Relaxed structures: Cr4Al3

Biaxial strain was applied to Cr4Al3 in the (001) plane. Positive strain is tensile. The atoms and the rest of the lattice relaxed, so that the only stress is the imposed one.

Cr4Al3 (I4/mmm), spin-polarized, relaxed in r2SCAN (VASP) (doubtful):
{"group": "I4/mmm", "cell": {"a": 2.993, "c": 20.968}, "sites": [["Al", "2a", 0, 0, 0], ["Al", "4e", 0, 0, 0.2916], ["Cr", "4e", 0, 0, 0.1382], ["Cr", "4e", 0, 0, 0.4258]]}

Cr4Al3 (I4/mmm), -1.6% biaxial strain in the (001) plane, spin-polarized, relaxed in r2SCAN (VASP) (doubtful):
{"group": "I4/mmm", "cell": {"a": 2.945, "c": 21.232}, "sites": [["Al", "2a", 0, 0, 0], ["Al", "4e", 0, 0, 0.2922], ["Cr", "4e", 0, 0, 0.1376], ["Cr", "4e", 0, 0, 0.4256]]}

Cr4Al3 (I4/mmm), -1.6% biaxial strain in the (001) plane, spin-polarized, relaxed in PBEsol (VASP):
{"group": "I4/mmm", "cell": {"a": 2.905, "c": 20.495}, "sites": [["Al", "2a", 0, 0, 0], ["Al", "4e", 0, 0, 0.2935], ["Cr", "4e", 0, 0, 0.1338], ["Cr", "4e", 0, 0, 0.4245]]}

Cr4Al3 (I4/mmm), -0.8% biaxial strain in the (001) plane, spin-polarized, relaxed in r2SCAN (VASP) (doubtful):
{"group": "I4/mmm", "cell": {"a": 2.969, "c": 21.096}, "sites": [["Al", "2a", 0, 0, 0], ["Al", "4e", 0, 0, 0.2919], ["Cr", "4e", 0, 0, 0.1379], ["Cr", "4e", 0, 0, 0.4257]]}

Cr4Al3 (I4/mmm), -0.8% biaxial strain in the (001) plane, spin-polarized, relaxed in PBEsol (VASP):
{"group": "I4/mmm", "cell": {"a": 2.929, "c": 20.322}, "sites": [["Al", "2a", 0, 0, 0], ["Al", "4e", 0, 0, 0.2932], ["Cr", "4e", 0, 0, 0.1341], ["Cr", "4e", 0, 0, 0.4246]]}

Cr4Al3 (I4/mmm), +0.8% biaxial strain in the (001) plane, spin-polarized, relaxed in r2SCAN (VASP) (doubtful):
{"group": "I4/mmm", "cell": {"a": 3.017, "c": 20.849}, "sites": [["Al", "2a", 0, 0, 0], ["Al", "4e", 0, 0, 0.2913], ["Cr", "4e", 0, 0, 0.1385], ["Cr", "4e", 0, 0, 0.4259]]}

Cr4Al3 (I4/mmm), +0.8% biaxial strain in the (001) plane, spin-polarized, relaxed in PBEsol (VASP):
{"group": "I4/mmm", "cell": {"a": 2.976, "c": 20.0}, "sites": [["Al", "2a", 0, 0, 0], ["Al", "4e", 0, 0, 0.2926], ["Cr", "4e", 0, 0, 0.1345], ["Cr", "4e", 0, 0, 0.4249]]}

Cr4Al3 (I4/mmm), +1.6% biaxial strain in the (001) plane, spin-polarized, relaxed in r2SCAN (VASP) (doubtful):
{"group": "I4/mmm", "cell": {"a": 3.041, "c": 20.737}, "sites": [["Al", "2a", 0, 0, 0], ["Al", "4e", 0, 0, 0.291], ["Cr", "4e", 0, 0, 0.1388], ["Cr", "4e", 0, 0, 0.426]]}

Cr4Al3 (I4/mmm), +1.6% biaxial strain in the (001) plane, spin-polarized, relaxed in PBEsol (VASP) (doubtful):
{"group": "I4/mmm", "cell": {"a": 2.999, "c": 19.852}, "sites": [["Al", "2a", 0, 0, 0], ["Al", "4e", 0, 0, 0.2923], ["Cr", "4e", 0, 0, 0.1347], ["Cr", "4e", 0, 0, 0.425]]}

Cr4Al3 (I4/mmm), +1.6% biaxial strain in the (001) plane, other dimensions held, spin-polarized, relaxed in PBEsol (VASP) (doubtful):
{"group": "I4/mmm", "cell": {"a": 2.999, "c": 20.157}, "sites": [["Al", "2a", 0, 0, 0], ["Al", "4e", 0, 0, 0.293], ["Cr", "4e", 0, 0, 0.1342], ["Cr", "4e", 0, 0, 0.425]]}
